Orthorhombic Rh2CuAl from first principles

Rh2CuAl was derived from Ru2CuAl (Pmm2; itself made from Cu by substitution) by replacing Ru by Rh.

Method
PBEsol: plane-wave DFT, gave the structure
MACE-MPA-0: machine-learned potential, relaxed for itself

Computing times, on virtual CPUs of a shared Intel Xeon (Granite Rapids) server
Method | k-points | One run
PBEsol | 14×9×8 | 72 s on 1 CPU
r2SCAN | 14×9×8 | 1.9 min on 1 CPU
MACE-MPA-0 | n/a | under 1 s on 1 CPU
One run is the wall time to compute the 4-atom cell from scratch, at fixed geometry with those k-points, plus any analysis of its bands, orbitals and charges, which differs between methods.

The plasma energy is the unscreened one, from the bands' slopes on the Fermi surface, which was sampled on a fine grid of its own, and not on the k-mesh. It is not the plasmon's energy, which is shifted by transitions between bands. Among metals that have been measured, Drude fits to optical data mostly come within 10% of such values for simple and noble metals. They are up to about 40% lower for transition metals and their compounds, and lower still for strongly correlated ones. The mean over directions is a root mean square. The resistivity is only the part that phonons cause in a perfect, ordered crystal, by the Boltzmann equation with harmonic phonons and no thermal expansion. In tests, half of 39 compounds measured 1.2 to 2 times PBEsol's, in part from their defects. A third measured more, carbides often several times as much, and a few somewhat less. The mean over directions is the inverse of the mean conductivity, and is near a polycrystal's value.

Structure
data_Rh2CuAl
_symmetry_space_group_name_H-M 'Pmm2'
_symmetry_Int_Tables_number 25
_cell_length_a 2.747
_cell_length_b 4.074
_cell_length_c 4.678
_cell_angle_alpha 90
_cell_angle_beta 90
_cell_angle_gamma 90
loop_
_atom_site_label
_atom_site_fract_x
_atom_site_fract_y
_atom_site_fract_z
Al1 0 0 0.6657
Cu1 0.5 0 0.1713
Rh1 0.5 0.5 0.8357
Rh2 0 0.5 0.3273

Properties
Method | Formation energy (eV/atom) | Volume per atom (Å³) | Resistivity from phonons at 300 K (mean over directions), in μΩ cm | Drude plasma energy (mean over directions), in eV
PBEsol | −0.397 | 13.09 | 10.2 | 5.44
MACE-MPA-0 | −0.415 | 13.59 | n/a | n/a

It has no band gap in PBEsol, and the states at the Fermi level are mainly Rh d.

Stability
At 0 K, PBEsol finds no imaginary vibration in a supercell of 144 atoms.